Relaxed structures: Si3N4

In Si3N4, one Si atom in 12 was replaced by Al, Ga or In. All runs used one cell of 28 atoms, in which the atoms and the lattice relaxed.

Al substituting for Si in Si3N4 (P63/m), 1 in 12, spin-polarized, relaxed in r2SCAN (VASP):
28
Lattice="0 0 5.8337 7.6307 -0.0099 0 3.8068 6.6387 0" pbc="T T T"
Si 5.198 1.163 0.728
Si 2.215 1.513 0.71
N 3.81 2.201 0.711
N 6.613 2.186 0.731
Si 4.01 3.928 0.731
N 10.061 4.657 0.716
N 6.2 6.466 0.663
N 5.233 0.203 2.188
N 1.394 1.946 2.188
Si 7.45 2.662 2.188
N 4.764 4.38 2.188
N 7.7 4.362 2.188
Si 9.249 5.103 2.188
Al 6.227 5.479 2.188
Si 5.198 1.163 3.647
N 6.613 2.186 3.645
Si 4.01 3.928 3.645
Si 2.215 1.513 3.665
N 3.81 2.201 3.664
N 10.061 4.657 3.659
N 6.2 6.466 3.712
N 5.249 0.21 5.104
N 1.379 2.049 5.104
Si 7.415 2.699 5.104
N 4.827 4.417 5.104
N 7.606 4.44 5.104
Si 9.223 5.12 5.104
Si 6.194 5.505 5.104

Ga substituting for Si in Si3N4 (P63/m), 1 in 12, spin-polarized, relaxed in r2SCAN (VASP):
28
Lattice="0 0 5.847 7.6425 -0.0061 0 3.816 6.6608 0" pbc="T T T"
N 6.202 6.51 0.632
Si 5.207 1.169 0.729
Si 2.217 1.532 0.706
N 3.816 2.206 0.708
N 6.624 2.196 0.732
Si 4.012 3.931 0.725
N 10.082 4.68 0.713
N 5.244 0.206 2.193
N 1.4 1.943 2.193
Si 7.467 2.659 2.193
N 4.749 4.361 2.193
N 7.75 4.354 2.193
Si 9.285 5.128 2.193
Ga 6.244 5.505 2.193
Si 5.207 1.169 3.657
Si 2.217 1.532 3.679
N 3.816 2.206 3.677
N 6.624 2.196 3.653
Si 4.012 3.931 3.66
N 10.082 4.68 3.672
N 6.202 6.51 3.754
N 5.261 0.215 5.116
N 1.383 2.077 5.116
Si 7.424 2.718 5.116
N 4.839 4.423 5.116
N 7.616 4.464 5.116
Si 9.236 5.145 5.116
Si 6.198 5.518 5.116

Ga substituting for Si in Si3N4 (P63/m), 1 in 12, spin-polarized, relaxed in PBE (Quantum ESPRESSO):
28
Lattice="0 0 5.8929 7.7039 -0.0054 0 3.8473 6.7118 0" pbc="T T T"
N 6.25 6.562 0.637
Si 5.251 1.176 0.734
Si 2.234 1.546 0.711
N 3.848 2.223 0.712
N 6.678 2.211 0.738
Si 4.046 3.962 0.73
N 10.166 4.717 0.718
N 5.288 0.206 2.21
N 1.411 1.958 2.21
Si 7.526 2.685 2.21
N 4.787 4.395 2.21
N 7.813 4.388 2.21
Si 9.357 5.162 2.21
Ga 6.297 5.548 2.21
Si 5.251 1.176 3.685
Si 2.234 1.546 3.709
N 3.848 2.223 3.707
N 6.678 2.211 3.682
Si 4.046 3.962 3.69
N 10.166 4.717 3.702
N 6.25 6.562 3.783
N 5.305 0.214 5.156
N 1.392 2.096 5.156
Si 7.481 2.743 5.156
N 4.88 4.458 5.156
N 7.676 4.5 5.156
Si 9.308 5.18 5.156
Si 6.251 5.562 5.156

In substituting for Si in Si3N4 (P63/m), 1 in 12, spin-polarized, relaxed in r2SCAN (VASP):
28
Lattice="0 0 5.9075 7.6798 -0.0275 0 3.8159 6.7204 0" pbc="T T T"
N 6.163 6.626 0.549
Si 5.23 1.168 0.732
Si 2.21 1.569 0.69
N 3.825 2.207 0.695
N 6.658 2.197 0.742
Si 3.997 3.938 0.715
N 10.137 4.732 0.7
N 5.257 0.187 2.215
N 1.418 1.907 2.215
Si 7.529 2.615 2.215
N 4.675 4.303 2.215
N 7.913 4.274 2.215
Si 9.376 5.153 2.215
In 6.315 5.534 2.215
Si 5.23 1.168 3.698
Si 2.21 1.569 3.74
N 3.825 2.207 3.736
N 6.658 2.197 3.689
Si 3.997 3.938 3.716
N 10.137 4.732 3.731
N 6.163 6.626 3.882
N 5.285 0.212 5.169
N 1.381 2.175 5.169
Si 7.441 2.762 5.169
N 4.853 4.427 5.169
N 7.617 4.521 5.169
Si 9.256 5.192 5.169
Si 6.184 5.567 5.169

In substituting for Si in Si3N4 (P63/m), 1 in 12, spin-polarized, relaxed in PBE (Quantum ESPRESSO):
28
Lattice="0 0 5.951 7.7417 -0.0252 0 3.8489 6.7705 0" pbc="T T T"
N 6.215 6.676 0.556
Si 5.275 1.175 0.738
Si 2.228 1.583 0.695
N 3.858 2.224 0.699
N 6.712 2.213 0.747
Si 4.032 3.968 0.719
N 10.22 4.768 0.705
N 5.304 0.189 2.232
N 1.43 1.923 2.232
Si 7.589 2.642 2.232
N 4.714 4.34 2.232
N 7.972 4.312 2.232
Si 9.449 5.189 2.232
In 6.365 5.577 2.232
Si 5.275 1.175 3.725
N 6.712 2.213 3.716
Si 4.032 3.968 3.744
Si 2.228 1.583 3.768
N 3.858 2.224 3.764
N 10.22 4.768 3.758
N 6.215 6.676 3.907
N 5.33 0.212 5.207
N 1.391 2.192 5.207
Si 7.499 2.785 5.207
N 4.894 4.463 5.207
N 7.679 4.556 5.207
Si 9.331 5.228 5.207
Si 6.238 5.611 5.207
